Relaxed structures: SiGe

In SiGe, one Si atom in 24 (site 3 of 8) was replaced by Al, Mn or Sb. All runs used one cell of 48 atoms, in which the atoms and the lattice relaxed.

SiGe (P3m1), relaxed in PBEsol (GPAW):
{"group": "P3m1", "cell": {"a": 3.92, "c": 25.739}, "sites": [["Ge", "1a", 0, 0, 0.2042], ["Ge", "1a", 0, 0, 0.4539], ["Ge", "1a", 0, 0, 0.5493], ["Ge", "1a", 0, 0, 0.7042], ["Ge", "1b", "1/3", "2/3", 0.0747], ["Ge", "1b", "1/3", "2/3", 0.1706], ["Ge", "1c", "2/3", "1/3", 0.3285], ["Ge", "1c", "2/3", "1/3", 0.9211], ["Si", "1a", 0, 0, 0.0435], ["Si", "1a", 0, 0, 0.2972], ["Si", "1a", 0, 0, 0.7977], ["Si", "1a", 0, 0, 0.9525], ["Si", "1b", "1/3", "2/3", 0.5807], ["Si", "1b", "1/3", "2/3", 0.6726], ["Si", "1c", "2/3", "1/3", 0.4227], ["Si", "1c", "2/3", "1/3", 0.8267]]}

Al substituting for Si (site 3 of 8) in SiGe (P3m1), 1 in 24, spin-polarized, relaxed in PBEsol (GPAW):
{"group": "P31m", "cell": {"a": 6.794, "c": 25.826}, "sites": [["Al", "1a", 0, 0, 0.4222], ["Ge", "1a", 0, 0, 0.3267], ["Ge", "1a", 0, 0, 0.9207], ["Ge", "2b", "1/3", "2/3", 0.3292], ["Ge", "2b", "1/3", "2/3", 0.9208], ["Ge", "3c", 0, 0.3339, 0.7046], ["Ge", "3c", 0, 0.3356, 0.204], ["Ge", "3c", 0, 0.3361, 0.5496], ["Ge", "3c", 0, 0.339, 0.4548], ["Ge", "3c", 0, 0.6671, 0.0741], ["Ge", "3c", 0, 0.6681, 0.1696], ["Si", "1a", 0, 0, 0.8266], ["Si", "2b", "1/3", "2/3", 0.4237], ["Si", "2b", "1/3", "2/3", 0.8267], ["Si", "3c", 0, 0.3333, 0.2967], ["Si", "3c", 0, 0.3334, 0.9522], ["Si", "3c", 0, 0.3335, 0.0428], ["Si", "3c", 0, 0.3336, 0.7978], ["Si", "3c", 0, 0.6675, 0.6731], ["Si", "3c", 0, 0.6684, 0.5815]]}

Mn substituting for Si (site 3 of 8) in SiGe (P3m1), 1 in 24, spin-polarized, relaxed in PBEsol (GPAW):
{"group": "P31m", "cell": {"a": 6.793, "c": 25.772}, "sites": [["Ge", "1a", 0, 0, 0.3283], ["Ge", "1a", 0, 0, 0.9208], ["Ge", "2b", "1/3", "2/3", 0.3294], ["Ge", "2b", "1/3", "2/3", 0.9208], ["Ge", "3c", 0, 0.3312, 0.4537], ["Ge", "3c", 0, 0.3337, 0.7042], ["Ge", "3c", 0, 0.3343, 0.5492], ["Ge", "3c", 0, 0.3344, 0.2045], ["Ge", "3c", 0, 0.6669, 0.0746], ["Ge", "3c", 0, 0.6676, 0.1704], ["Mn", "1a", 0, 0, 0.4218], ["Si", "1a", 0, 0, 0.8265], ["Si", "2b", "1/3", "2/3", 0.4235], ["Si", "2b", "1/3", "2/3", 0.8266], ["Si", "3c", 0, 0.3334, 0.9524], ["Si", "3c", 0, 0.3335, 0.7976], ["Si", "3c", 0, 0.3335, 0.0433], ["Si", "3c", 0, 0.3336, 0.2976], ["Si", "3c", 0, 0.6671, 0.6726], ["Si", "3c", 0, 0.668, 0.5806]]}

Sb substituting for Si (site 3 of 8) in SiGe (P3m1), 1 in 24, relaxed in PBEsol (GPAW):
{"group": "P31m", "cell": {"a": 6.826, "c": 25.801}, "sites": [["Ge", "1a", 0, 0, 0.3199], ["Ge", "1a", 0, 0, 0.9209], ["Ge", "2b", "1/3", "2/3", 0.3276], ["Ge", "2b", "1/3", "2/3", 0.9209], ["Ge", "3c", 0, 0.3338, 0.705], ["Ge", "3c", 0, 0.3346, 0.5526], ["Ge", "3c", 0, 0.3349, 0.2023], ["Ge", "3c", 0, 0.3605, 0.4575], ["Ge", "3c", 0, 0.667, 0.0734], ["Ge", "3c", 0, 0.6677, 0.1692], ["Sb", "1a", 0, 0, 0.4222], ["Si", "1a", 0, 0, 0.8267], ["Si", "2b", "1/3", "2/3", 0.4215], ["Si", "2b", "1/3", "2/3", 0.8268], ["Si", "3c", 0, 0.3334, 0.9519], ["Si", "3c", 0, 0.3335, 0.7984], ["Si", "3c", 0, 0.3335, 0.0427], ["Si", "3c", 0, 0.3384, 0.2953], ["Si", "3c", 0, 0.6672, 0.5828], ["Si", "3c", 0, 0.6674, 0.6744]]}
